Relaxed structures: TaNi2Ga

In TaNi2Ga, every Ta atom was replaced by Ti, Nb or Hf. Each began in the structure of TaNi2Ga, and the atoms and the lattice relaxed within its symmetry.

TaNi2Ga (Fm-3m), relaxed in PBEsol (VASP):
{"group": "Fm-3m", "cell": {"a": 5.905}, "sites": [["Ga", "4a", 0, 0, 0], ["Ni", "8c", 0.25, 0.25, 0.25], ["Ta", "4b", 0, 0, 0.5]]}

TaNi2Ga (Fm-3m), relaxed in LDA (Quantum ESPRESSO):
{"group": "Fm-3m", "cell": {"a": 5.851}, "sites": [["Ga", "4a", 0, 0, 0], ["Ni", "8c", 0.25, 0.25, 0.25], ["Ta", "4b", 0, 0, 0.5]]}

TiNi2Ga (Fm-3m), relaxed in PBEsol (VASP):
{"group": "Fm-3m", "cell": {"a": 5.809}, "sites": [["Ga", "4a", 0, 0, 0], ["Ni", "8c", 0.25, 0.25, 0.25], ["Ti", "4b", 0, 0, 0.5]]}

TiNi2Ga (Fm-3m), relaxed in LDA (Quantum ESPRESSO):
{"group": "Fm-3m", "cell": {"a": 5.749}, "sites": [["Ga", "4a", 0, 0, 0], ["Ni", "8c", 0.25, 0.25, 0.25], ["Ti", "4b", 0, 0, 0.5]]}

NbNi2Ga (Fm-3m), relaxed in PBEsol (VASP):
{"group": "Fm-3m", "cell": {"a": 5.907}, "sites": [["Ga", "4a", 0, 0, 0], ["Nb", "4b", 0, 0, 0.5], ["Ni", "8c", 0.25, 0.25, 0.25]]}

NbNi2Ga (Fm-3m), relaxed in LDA (Quantum ESPRESSO):
{"group": "Fm-3m", "cell": {"a": 5.857}, "sites": [["Ga", "4a", 0, 0, 0], ["Nb", "4b", 0, 0, 0.5], ["Ni", "8c", 0.25, 0.25, 0.25]]}

HfNi2Ga (Fm-3m), relaxed in LDA (Quantum ESPRESSO):
{"group": "Fm-3m", "cell": {"a": 5.938}, "sites": [["Ga", "4a", 0, 0, 0], ["Hf", "4b", 0, 0, 0.5], ["Ni", "8c", 0.25, 0.25, 0.25]]}

HfNi2Ga (Fm-3m), held on the lattice of TaNi2Ga, spin-polarized, relaxed in PBEsol (VASP):
{"group": "Fm-3m", "cell": {"a": 5.905}, "sites": [["Ga", "4a", 0, 0, 0], ["Hf", "4b", 0, 0, 0.5], ["Ni", "8c", 0.25, 0.25, 0.25]]}

HfNi2Ga (Fm-3m), held on the lattice of TaNi2Ga, spin-polarized, relaxed in LDA (Quantum ESPRESSO):
{"group": "Fm-3m", "cell": {"a": 5.852}, "sites": [["Ga", "4a", 0, 0, 0], ["Hf", "4b", 0, 0, 0.5], ["Ni", "8c", 0.25, 0.25, 0.25]]}
